Relaxed structures: KCaCO3F

Films of KCaCO3F with (11-20) faces were cut to different thicknesses. Each has the bulk's composition, and bare surfaces. The in-plane lattice was held at the bulk's, and all atoms relaxed.

KCaCO3F (P-6m2), relaxed in PBEsol (Quantum ESPRESSO):
{"group": "P-6m2", "cell": {"a": 5.067, "c": 4.432}, "sites": [["C", "1f", "2/3", "1/3", 0.5], ["Ca", "1d", "1/3", "2/3", 0.5], ["F", "1c", "1/3", "2/3", 0], ["K", "1a", 0, 0, 0], ["O", "3k", 0.3726, 0.1863, 0.5]]}

KCaCO3F (P-6m2), relaxed in PBE+D3(BJ) (SIESTA):
{"group": "P-6m2", "cell": {"a": 5.091, "c": 4.479}, "sites": [["C", "1f", "2/3", "1/3", 0.5], ["Ca", "1d", "1/3", "2/3", 0.5], ["F", "1c", "1/3", "2/3", 0], ["K", "1a", 0, 0, 0], ["O", "3k", 0.3704, 0.1852, 0.5]]}

The (11-20) surface of KCaCO3F (P-6m2), 5.1 Å film, relaxed in PBEsol (Quantum ESPRESSO):
14
Lattice="4.4319 0 0 0 8.7768 0 0 0 17.7789" pbc="T T F"
O 2.216 8.048 6.659
K 0 4.447 7.509
O 2.216 6.004 7.63
F 0 1.673 7.664
C 2.216 7.299 7.676
Ca 2.216 1.239 7.862
O 2.216 3.472 8.889
O 2.216 7.86 8.89
Ca 2.216 5.627 9.917
O 2.216 1.615 10.149
C 2.216 2.911 10.103
F 0 6.062 10.115
K 0 0.059 10.27
O 2.216 3.66 11.12

The (11-20) surface of KCaCO3F (P-6m2), 5.1 Å film, relaxed in PBE+D3(BJ) (SIESTA):
14
Lattice="4.4794 0 0 0 8.8178 0 0 0 17.7789" pbc="T T F"
O 2.24 8.079 6.628
K 0 4.472 7.513
F 0 1.702 7.61
O 2.24 6.015 7.624
C 2.24 7.327 7.665
Ca 2.24 1.245 7.833
O 2.24 3.493 8.885
O 2.24 7.902 8.894
Ca 2.24 5.653 9.945
C 2.24 2.918 10.113
O 2.24 1.606 10.155
F 0 6.111 10.169
K 0 0.063 10.266
O 2.24 3.67 11.151

The (11-20) surface of KCaCO3F (P-6m2), 7.6 Å film, relaxed in PBEsol (Quantum ESPRESSO):
21
Lattice="4.4319 0 0 0 8.7768 0 0 0 20.3175" pbc="T T F"
O 2.216 8.031 6.565
O 2.216 6.01 7.619
C 2.216 7.297 7.597
F 0 1.698 7.694
K 0 4.53 7.667
Ca 2.216 1.22 7.809
O 2.216 7.902 8.79
O 2.216 3.544 9.035
O 2.216 1.609 10.159
C 2.216 2.912 10.159
F 0 5.785 10.159
Ca 2.216 5.889 10.159
K 0 8.66 10.159
O 2.216 3.544 11.282
O 2.216 7.902 11.528
Ca 2.216 1.22 12.508
F 0 1.698 12.623
K 0 4.53 12.65
O 2.216 6.01 12.698
C 2.216 7.297 12.72
O 2.216 8.031 13.753

The (11-20) surface of KCaCO3F (P-6m2), 7.6 Å film, relaxed in PBE+D3(BJ) (SIESTA):
21
Lattice="4.4794 0 0 0 8.8178 0 0 0 20.3175" pbc="T T F"
O 2.24 8.071 6.524
O 2.24 6.023 7.595
C 2.24 7.328 7.573
F 0 1.731 7.654
K 0 4.544 7.664
Ca 2.24 1.227 7.78
O 2.24 7.941 8.782
O 2.24 3.565 9.02
O 2.24 1.606 10.159
C 2.24 2.924 10.159
F 0 5.81 10.159
Ca 2.24 5.912 10.159
K 0 8.705 10.159
O 2.24 3.565 11.297
O 2.24 7.941 11.536
Ca 2.24 1.227 12.537
F 0 1.731 12.664
K 0 4.544 12.653
O 2.24 6.023 12.722
C 2.24 7.328 12.744
O 2.24 8.071 13.794

The (11-20) surface of KCaCO3F (P-6m2), 10.2 Å film, relaxed in PBEsol (Quantum ESPRESSO):
28
Lattice="4.4319 0 0 0 8.7768 0 0 0 22.8561" pbc="T T F"
O 2.216 8.015 6.607
K 0 4.512 7.618
C 2.216 7.297 7.649
F 0 1.687 7.677
O 2.216 6.008 7.678
Ca 2.216 1.215 7.821
O 2.216 7.909 8.838
O 2.216 3.492 8.916
C 2.216 2.919 10.074
Ca 2.216 5.886 10.132
O 2.216 1.626 10.163
F 0 5.83 10.187
K 0 8.733 10.284
O 2.216 3.622 11.153
O 2.216 8.01 11.703
K 0 4.344 12.572
F 0 1.442 12.67
Ca 2.216 1.498 12.724
O 2.216 6.015 12.693
C 2.216 7.307 12.783
O 2.216 7.88 13.94
O 2.216 3.52 14.018
Ca 2.216 5.603 15.035
K 0 0.124 15.238
O 2.216 1.62 15.178
C 2.216 2.909 15.207
F 0 6.075 15.179
O 2.216 3.626 16.249

The (11-20) surface of KCaCO3F (P-6m2), 10.2 Å film, relaxed in PBE+D3(BJ) (SIESTA):
28
Lattice="4.4794 0 0 0 8.8178 0 0 0 22.8561" pbc="T T F"
O 2.24 8.053 6.56
F 0 1.722 7.63
K 0 4.534 7.623
O 2.24 6.022 7.65
C 2.24 7.328 7.619
Ca 2.24 1.222 7.785
O 2.24 7.948 8.824
O 2.24 3.52 8.903
C 2.24 2.929 10.07
Ca 2.24 5.914 10.132
O 2.24 1.621 10.152
F 0 5.855 10.194
K 0 8.772 10.276
O 2.24 3.632 11.169
O 2.24 8.041 11.687
K 0 4.363 12.58
F 0 1.447 12.662
Ca 2.24 1.505 12.724
O 2.24 6.03 12.704
C 2.24 7.338 12.786
O 2.24 3.539 14.032
O 2.24 7.929 13.953
Ca 2.24 5.631 15.071
K 0 0.125 15.233
O 2.24 1.613 15.207
C 2.24 2.919 15.237
F 0 6.13 15.226
O 2.24 3.644 16.296

The (11-20) surface of KCaCO3F (P-6m2), 12.7 Å film, relaxed in PBEsol (Quantum ESPRESSO):
35
Lattice="4.4319 0 0 0 8.7768 0 0 0 25.3947" pbc="T T F"
O 2.216 8.029 6.584
K 0 4.525 7.629
O 2.216 6.011 7.641
C 2.216 7.301 7.62
F 0 1.693 7.697
Ca 2.216 1.219 7.826
O 2.216 7.903 8.812
O 2.216 3.515 8.972
C 2.216 2.919 10.117
Ca 2.216 5.869 10.123
O 2.216 1.624 10.177
F 0 5.818 10.167
K 0 8.711 10.23
O 2.216 3.596 11.214
O 2.216 7.961 11.583
F 0 1.465 12.697
Ca 2.216 1.475 12.697
K 0 4.411 12.697
O 2.216 6.022 12.697
C 2.216 7.31 12.697
O 2.216 7.961 13.812
O 2.216 3.596 14.181
O 2.216 1.624 15.217
F 0 5.818 15.227
K 0 8.711 15.165
C 2.216 2.919 15.277
Ca 2.216 5.869 15.272
O 2.216 3.515 16.423
O 2.216 7.903 16.583
Ca 2.216 1.219 17.569
F 0 1.693 17.698
K 0 4.525 17.766
O 2.216 6.011 17.753
C 2.216 7.301 17.775
O 2.216 8.029 18.81

The (11-20) surface of KCaCO3F (P-6m2), 12.7 Å film, relaxed in PBE+D3(BJ) (SIESTA):
35
Lattice="4.4794 0 0 0 8.8178 0 0 0 25.3947" pbc="T T F"
O 2.24 8.066 6.535
F 0 1.726 7.646
K 0 4.54 7.631
O 2.24 6.023 7.609
C 2.24 7.33 7.587
Ca 2.24 1.224 7.786
O 2.24 7.941 8.795
O 2.24 3.541 8.949
C 2.24 2.931 10.107
Ca 2.24 5.897 10.119
O 2.24 1.62 10.163
F 0 5.841 10.178
K 0 8.761 10.229
O 2.24 3.612 11.22
O 2.24 8.003 11.57
F 0 1.471 12.697
Ca 2.24 1.489 12.697
K 0 4.428 12.697
O 2.24 6.041 12.697
C 2.24 7.345 12.697
O 2.24 8.003 13.825
O 2.24 3.612 14.175
O 2.24 1.62 15.232
F 0 5.841 15.217
K 0 8.761 15.166
C 2.24 2.931 15.288
Ca 2.24 5.897 15.276
O 2.24 3.541 16.446
O 2.24 7.941 16.6
Ca 2.24 1.224 17.609
F 0 1.726 17.748
K 0 4.54 17.764
O 2.24 6.023 17.786
C 2.24 7.33 17.808
O 2.24 8.066 18.86
